Crystal record: KRbGe2O3 (R-3m)

KRbGe2O3 was built from KNaSn2O3 (R-3m; itself made from K2Sn2O3 by substitution) by replacing Na by Rb, then replacing Sn by Ge.

We optimised the atoms and lattice with plane-wave LDA in VASP, keeping the symmetry. We then ran the hybrid HSE06@PBE (GPAW) and MS2 (VASP) on the result. For comparison we relaxed it with the machine-learned potential MACE-MPA-0.

Computing times, on virtual CPUs of a shared server
Method | k-points | One run
LDA (VASP) | 5×5×5 | not given
MS2 (VASP) | 5×5×5 | not given
HSE06@PBE (GPAW) | 3×3×3 | 75 s on 2 CPUs
MACE-MPA-0 | n/a | under 1 s on 1 CPU
One run is the wall time to compute the 7-atom cell from scratch, at fixed geometry with those k-points, plus any analysis of its bands, orbitals and charges, which differs between methods.

data_KRbGe2O3
_symmetry_space_group_name_H-M 'R-3m'
_symmetry_Int_Tables_number 166
_cell_length_a 5.591
_cell_length_b 5.591
_cell_length_c 14.323
_cell_angle_alpha 90
_cell_angle_beta 90
_cell_angle_gamma 120
loop_
_atom_site_label
_atom_site_fract_x
_atom_site_fract_y
_atom_site_fract_z
O1 0 0.5 0.5
Rb1 0 0 0
K1 0 0 0.5
Ge1 0 0 0.2318

K has 6 O at 2.80 Å; Rb has 6 O at 2.88 Å; Ge has 3 O at 1.86 Å.

At 0 K, LDA finds no imaginary vibration at the zone centre, though MACE-MPA-0 finds a vibration that is very soft or unstable.

Property | Method and value
Band gap (eV) | LDA gives 1.08, HSE06@PBE gives 1.96, MS2 gives 1.49
Formation energy (eV/atom) | LDA gives −1.731, MACE-MPA-0 gives −1.571
Volume per atom (Å³) | LDA gives 18.47, MACE-MPA-0 gives 20.82
Bulk modulus (GPa) | MACE-MPA-0 gives 30
Harmonic-mean electron mass (m_e) | LDA gives 0.298
Harmonic-mean hole mass (m_e) | LDA gives 0.22
Highest TO phonon at Γ (cm⁻¹) | LDA gives 733, MACE-MPA-0 gives 690

In LDA the gap is direct; the valence edge is mainly O p, Ge p and Ge s; the conduction edge is mainly Ge p.